Relaxed structures: Pt5Sn2

In Pt5Sn2, every Pt atom was replaced by Ni, Pd, Ag or Ir. Each began in the structure of Pt5Sn2, and the atoms and the lattice relaxed within its symmetry.

Pt5Sn2 (P4/mmm), relaxed in PBEsol (our DFT code):
{"group": "P4/mmm", "cell": {"a": 3.995, "c": 7.593}, "sites": [["Pt", "1a", 0, 0, 0], ["Pt", "4i", 0, 0.5, 0.2617], ["Sn", "1b", 0, 0, 0.5], ["Sn", "1c", 0.5, 0.5, 0]]}

Pt5Sn2 (P4/mmm), relaxed in optB86b-vdW (VASP):
{"group": "P4/mmm", "cell": {"a": 4.027, "c": 7.645}, "sites": [["Pt", "1a", 0, 0, 0], ["Pt", "4i", 0, 0.5, 0.2625], ["Sn", "1b", 0, 0, 0.5], ["Sn", "1c", 0.5, 0.5, 0]]}

Pt5Sn2 (P4/mmm), relaxed in mBEEF (VASP):
{"group": "P4/mmm", "cell": {"a": 3.964, "c": 7.571}, "sites": [["Pt", "1a", 0, 0, 0], ["Pt", "4i", 0, 0.5, 0.2601], ["Sn", "1b", 0, 0, 0.5], ["Sn", "1c", 0.5, 0.5, 0]]}

Pt5Sn2 (P4/mmm), relaxed in HISS (our DFT code):
{"group": "P4/mmm", "cell": {"a": 4.018, "c": 7.47}, "sites": [["Pt", "1a", 0, 0, 0], ["Pt", "4i", 0, 0.5, 0.2636], ["Sn", "1b", 0, 0, 0.5], ["Sn", "1c", 0.5, 0.5, 0]]}

Pt5Sn2 (P4/mmm), relaxed in HSE06 (our DFT code):
{"group": "P4/mmm", "cell": {"a": 4.03, "c": 7.511}, "sites": [["Pt", "1a", 0, 0, 0], ["Pt", "4i", 0, 0.5, 0.2632], ["Sn", "1b", 0, 0, 0.5], ["Sn", "1c", 0.5, 0.5, 0]]}

Ni5Sn2 (P4/mmm), relaxed in optB86b-vdW (VASP):
{"group": "P4/mmm", "cell": {"a": 3.706, "c": 7.178}, "sites": [["Ni", "1a", 0, 0, 0], ["Ni", "4i", 0, 0.5, 0.2523], ["Sn", "1b", 0, 0, 0.5], ["Sn", "1c", 0.5, 0.5, 0]]}

Ni5Sn2 (P4/mmm), relaxed in r2SCAN (our DFT code):
{"group": "P4/mmm", "cell": {"a": 3.7, "c": 7.121}, "sites": [["Ni", "1a", 0, 0, 0], ["Ni", "4i", 0, 0.5, 0.2517], ["Sn", "1b", 0, 0, 0.5], ["Sn", "1c", 0.5, 0.5, 0]]}

Ni5Sn2 (P4/mmm), relaxed in HSE06 (our DFT code):
{"group": "P4/mmm", "cell": {"a": 3.71, "c": 7.047}, "sites": [["Ni", "1a", 0, 0, 0], ["Ni", "4i", 0, 0.5, 0.2534], ["Sn", "1b", 0, 0, 0.5], ["Sn", "1c", 0.5, 0.5, 0]]}

Pd5Sn2 (P4/mmm), relaxed in optB86b-vdW (VASP):
{"group": "P4/mmm", "cell": {"a": 4.061, "c": 7.362}, "sites": [["Pd", "1a", 0, 0, 0], ["Pd", "4i", 0, 0.5, 0.2645], ["Sn", "1b", 0, 0, 0.5], ["Sn", "1c", 0.5, 0.5, 0]]}

Pd5Sn2 (P4/mmm), relaxed in r2SCAN (our DFT code):
{"group": "P4/mmm", "cell": {"a": 4.066, "c": 7.322}, "sites": [["Pd", "1a", 0, 0, 0], ["Pd", "4i", 0, 0.5, 0.2648], ["Sn", "1b", 0, 0, 0.5], ["Sn", "1c", 0.5, 0.5, 0]]}

Pd5Sn2 (P4/mmm), relaxed in mBEEF (VASP):
{"group": "P4/mmm", "cell": {"a": 4.049, "c": 7.268}, "sites": [["Pd", "1a", 0, 0, 0], ["Pd", "4i", 0, 0.5, 0.2648], ["Sn", "1b", 0, 0, 0.5], ["Sn", "1c", 0.5, 0.5, 0]]}

Pd5Sn2 (P4/mmm), relaxed in HSE06 (our DFT code):
{"group": "P4/mmm", "cell": {"a": 4.061, "c": 7.312}, "sites": [["Pd", "1a", 0, 0, 0], ["Pd", "4i", 0, 0.5, 0.2667], ["Sn", "1b", 0, 0, 0.5], ["Sn", "1c", 0.5, 0.5, 0]]}

Ag5Sn2 (P4/mmm), relaxed in PBEsol (our DFT code):
{"group": "P4/mmm", "cell": {"a": 4.225, "c": 7.756}, "sites": [["Ag", "1a", 0, 0, 0], ["Ag", "4i", 0, 0.5, 0.261], ["Sn", "1b", 0, 0, 0.5], ["Sn", "1c", 0.5, 0.5, 0]]}

Ag5Sn2 (P4/mmm), relaxed in optB86b-vdW (VASP):
{"group": "P4/mmm", "cell": {"a": 4.274, "c": 7.817}, "sites": [["Ag", "1a", 0, 0, 0], ["Ag", "4i", 0, 0.5, 0.2614], ["Sn", "1b", 0, 0, 0.5], ["Sn", "1c", 0.5, 0.5, 0]]}

Ag5Sn2 (P4/mmm), relaxed in r2SCAN (our DFT code) (doubtful: it relaxed to a cell whose proportions differ from the given one's by over 8%):
{"group": "P4/mmm", "cell": {"a": 4.47, "c": 7.171}, "sites": [["Ag", "1a", 0, 0, 0], ["Ag", "4i", 0, 0.5, 0.2649], ["Sn", "1b", 0, 0, 0.5], ["Sn", "1c", 0.5, 0.5, 0]]}

Ag5Sn2 (P4/mmm), relaxed in HSE06 (our DFT code):
{"group": "P4/mmm", "cell": {"a": 4.25, "c": 8.038}, "sites": [["Ag", "1a", 0, 0, 0], ["Ag", "4i", 0, 0.5, 0.2618], ["Sn", "1b", 0, 0, 0.5], ["Sn", "1c", 0.5, 0.5, 0]]}

Ir5Sn2 (P4/mmm), relaxed in optB86b-vdW (VASP):
{"group": "P4/mmm", "cell": {"a": 3.985, "c": 7.583}, "sites": [["Ir", "1a", 0, 0, 0], ["Ir", "4i", 0, 0.5, 0.25], ["Sn", "1b", 0, 0, 0.5], ["Sn", "1c", 0.5, 0.5, 0]]}

Ir5Sn2 (P4/mmm), relaxed in r2SCAN (our DFT code):
{"group": "P4/mmm", "cell": {"a": 3.978, "c": 7.531}, "sites": [["Ir", "1a", 0, 0, 0], ["Ir", "4i", 0, 0.5, 0.2492], ["Sn", "1b", 0, 0, 0.5], ["Sn", "1c", 0.5, 0.5, 0]]}

Ir5Sn2 (P4/mmm), relaxed in mBEEF (VASP):
{"group": "P4/mmm", "cell": {"a": 3.917, "c": 7.528}, "sites": [["Ir", "1a", 0, 0, 0], ["Ir", "4i", 0, 0.5, 0.2482], ["Sn", "1b", 0, 0, 0.5], ["Sn", "1c", 0.5, 0.5, 0]]}

Ir5Sn2 (P4/mmm), relaxed in HISS (our DFT code) (doubtful: it relaxed to a cell whose proportions differ from the given one's by over 8%):
{"group": "P4/mmm", "cell": {"a": 4.066, "c": 6.992}, "sites": [["Ir", "1a", 0, 0, 0], ["Ir", "4i", 0, 0.5, 0.2541], ["Sn", "1b", 0, 0, 0.5], ["Sn", "1c", 0.5, 0.5, 0]]}

Ir5Sn2 (P4/mmm), relaxed in HSE06 (our DFT code):
{"group": "P4/mmm", "cell": {"a": 4.034, "c": 7.242}, "sites": [["Ir", "1a", 0, 0, 0], ["Ir", "4i", 0, 0.5, 0.2491], ["Sn", "1b", 0, 0, 0.5], ["Sn", "1c", 0.5, 0.5, 0]]}

Ni5Sn2 (P4/mmm), held on the lattice of Pt5Sn2, relaxed in PBEsol (our DFT code):
{"group": "P4/mmm", "cell": {"a": 3.995, "c": 7.593}, "sites": [["Ni", "1a", 0, 0, 0], ["Ni", "4i", 0, 0.5, 0.2353], ["Sn", "1b", 0, 0, 0.5], ["Sn", "1c", 0.5, 0.5, 0]]}

Ni5Sn2 (P4/mmm), held on the lattice of Pt5Sn2, relaxed in optB86b-vdW (VASP):
{"group": "P4/mmm", "cell": {"a": 4.028, "c": 7.644}, "sites": [["Ni", "1a", 0, 0, 0], ["Ni", "4i", 0, 0.5, 0.2367], ["Sn", "1b", 0, 0, 0.5], ["Sn", "1c", 0.5, 0.5, 0]]}

Ni5Sn2 (P4/mmm), held on the lattice of Pt5Sn2, relaxed in r2SCAN (our DFT code):
{"group": "P4/mmm", "cell": {"a": 4.02, "c": 7.604}, "sites": [["Ni", "1a", 0, 0, 0], ["Ni", "4i", 0, 0.5, 0.2351], ["Sn", "1b", 0, 0, 0.5], ["Sn", "1c", 0.5, 0.5, 0]]}

Ni5Sn2 (P4/mmm), held on the lattice of Pt5Sn2, relaxed in HSE06 (our DFT code):
{"group": "P4/mmm", "cell": {"a": 4.03, "c": 7.511}, "sites": [["Ni", "1a", 0, 0, 0], ["Ni", "4i", 0, 0.5, 0.2392], ["Sn", "1b", 0, 0, 0.5], ["Sn", "1c", 0.5, 0.5, 0]]}
